Cu3Sc2AlSiSe8 (P-4)

This crystal was derived from Cu3Ga3SiSe8 (P-4) by replacing Ga by Sc, then replacing 33.3% of the Sc by Al in an ordered pattern.

How was it computed?
We optimised the atoms and lattice with plane-wave r2SCAN in VASP, keeping the symmetry. We then ran the hybrid HSE06 (VASP) on the result. For comparison we relaxed it with PBEsol (GPAW) and the machine-learned potential PET-OMat-S.

Computing times, on virtual CPUs of a shared Intel Xeon server
Method | k-points | One run
r2SCAN (VASP) | 5×5×2 | not given
r2SCAN (GPAW) | 5×5×2 | 13 min on 8 CPUs
PBEsol (GPAW) | 5×5×2 | 3.6 min on 4 CPUs
MS2 (GPAW) | 5×5×2 | 21 min on 8 CPUs
TASK (GPAW) | 5×5×2 | 9.9 min on 4 CPUs
HSE06 (VASP) | 3×3×1 | not given
HSE03 (VASP) | 3×3×1 | not given
PET-OMat-S | n/a | under 1 s on 1 CPU
One run is the wall time to compute the 15-atom cell from scratch, at fixed geometry with those k-points, plus any analysis of its bands, orbitals and charges, which differs between methods.

Where are the atoms?
Tetragonal, P-4 (No. 81), with a = 5.697 Å, c = 11.070 Å
Si 1b (0, 0, 1/2)
Cu 1a (0, 0, 0), 2g (0, 1/2, 0.2576)
Al 1c (1/2, 1/2, 0)
Sc 2g (1/2, 0, 0.2569)
Se 4h (0.229, 0.253, 0.3909), 4h (0.242, 0.734, 0.1225)

Sc has 4 Se at 2.58 Å; Al has 4 Se at 2.40 Å; Si has 4 Se at 2.29 Å.

What is known of its stability?
At 0 K, PET-OMat-S finds no imaginary vibration in a supercell of 60 atoms.

What does the calculation predict?
Property | r2SCAN | HSE06 | PBEsol | PET-OMat-S
Band gap (eV) | 1.41 | 2.32 | 1.14 | n/a
Formation energy (eV/atom) | −0.904 | n/a | −0.731 | −0.756
Volume per atom (Å³) | 23.95 | n/a | 23.34 | 24.45
Bulk modulus (GPa) | n/a | n/a | n/a | 46
Harmonic-mean electron mass (m_e) | 0.646 | n/a | 0.535 | n/a

In r2SCAN the gap is indirect; the valence edge is mainly Cu d and Se p; the conduction edge is mainly Sc d.